Relaxed structures: Al2AsSb

One point defect at a time was put into Al2AsSb: Al-on-As antisite; Sb vacancy. The perfect cell has 36 atoms. Its lattice was held, and the atoms relaxed.

A neutral Al-on-As antisite in Al2AsSb (P3m1), 36-atom cell, spin-polarized, relaxed in PBEsol (VASP):
{"group": "R3m", "cell": {"a": 12.528, "c": 20.67}, "sites": [["Al", "3a", 0, 0, 0.1154], ["Al", "3a", 0, 0, 0.4512], ["Al", "3a", 0, 0, 0.7846], ["Al", "3a", 0, 0, 0.9101], ["Al", "9b", 0.2188, 0.4375, 0.6037], ["Al", "9b", 0.2217, 0.1108, 0.2718], ["Al", "9b", 0.222, 0.444, 0.2724], ["Al", "18c", 0.0001, 0.334, 0.7848], ["As", "3a", 0, 0, 0.2354], ["As", "3a", 0, 0, 0.5708], ["As", "18c", 0.0031, 0.3334, 0.2372], ["Sb", "9b", 0.2211, 0.4421, 0.7338], ["Sb", "9b", 0.2218, 0.1109, 0.4011], ["Sb", "9b", 0.222, 0.444, 0.4017]]}

A neutral Sb vacancy in Al2AsSb (P3m1), 36-atom cell, spin-polarized, relaxed in PBEsol (VASP):
{"group": "R3m", "cell": {"a": 12.528, "c": 20.67}, "sites": [["Al", "3a", 0, 0, 0.1258], ["Al", "3a", 0, 0, 0.5022], ["Al", "3a", 0, 0, 0.827], ["Al", "9b", 0.0835, 0.167, 0.3408], ["Al", "9b", 0.1057, 0.5528, 0.669], ["Al", "9b", 0.1076, 0.5538, 0.3402], ["Al", "18c", 0.0013, 0.3335, 0.4967], ["As", "9b", 0.1063, 0.5531, 0.7903], ["As", "9b", 0.1089, 0.2178, 0.4602], ["As", "9b", 0.11, 0.555, 0.4601], ["Sb", "3a", 0, 0, 0.6299], ["Sb", "3a", 0, 0, 0.9579], ["Sb", "18c", 0.0074, 0.3235, 0.2929]]}
